Tetragonal CuBeCl4 from first principles

CuBeCl4 was modelled from CuZnCl4 (P-4m2; itself made from ZnCl2 by substitution) by replacing Zn by Be.

How was it computed?
Structure relaxed by PBE+D3(BJ) in the program GPAW. Also run on that structure: r2SCAN (VASP) and PBE+D3 (Quantum ESPRESSO).

Computing times, on virtual CPUs of a shared server
Method | k-points | One run
PBE+D3(BJ) (GPAW) | 11×11×4 | 2.2 min on 4 CPUs
PBE+D3 (Quantum ESPRESSO) | 11×11×4 | not given
r2SCAN (VASP) | 11×11×4 | not given
One run is the wall time to compute the 6-atom cell from scratch, at fixed geometry with those k-points, plus any analysis of its bands, orbitals and charges, which differs between methods.

The density of states is a broadened average over interpolated bands, and can be 20% or more from the value at the Fermi level itself. PBE+D3(BJ) often misses the gap of magnetic compounds like this one. The spins were started parallel, and another order may lie lower. A review of the runs doubts the spin moment per atom from PBE+D3 (Quantum ESPRESSO), as the run may have ended in a false, metastable or unconverged electronic or spin state.

Where are the atoms?
data_CuBeCl4
_symmetry_space_group_name_H-M 'P-4m2'
_symmetry_Int_Tables_number 115
_cell_length_a 3.381
_cell_length_b 3.381
_cell_length_c 10.881
_cell_angle_alpha 90
_cell_angle_beta 90
_cell_angle_gamma 90
loop_
_atom_site_label
_atom_site_fract_x
_atom_site_fract_y
_atom_site_fract_z
Cl1 0.5 0 0.1344
Cl2 0 0.5 0.3918
Cu1 0 0 0
Be1 0.5 0.5 0.5

What does the calculation predict?
Property | PBE+D3(BJ) | r2SCAN | PBE+D3
Formation energy (eV/atom) | −0.970 | n/a | n/a
Spin moment per atom (μB) | 0.07 | 0.17 | 0.00
Volume per atom (Å³) | 20.73 | n/a | n/a
Density of states at E_F (states/eV per atom) | 0.59 | 0.32 | 0.61

It has no band gap in PBE+D3(BJ), and the states at the Fermi level are mainly Cu d and Cl p.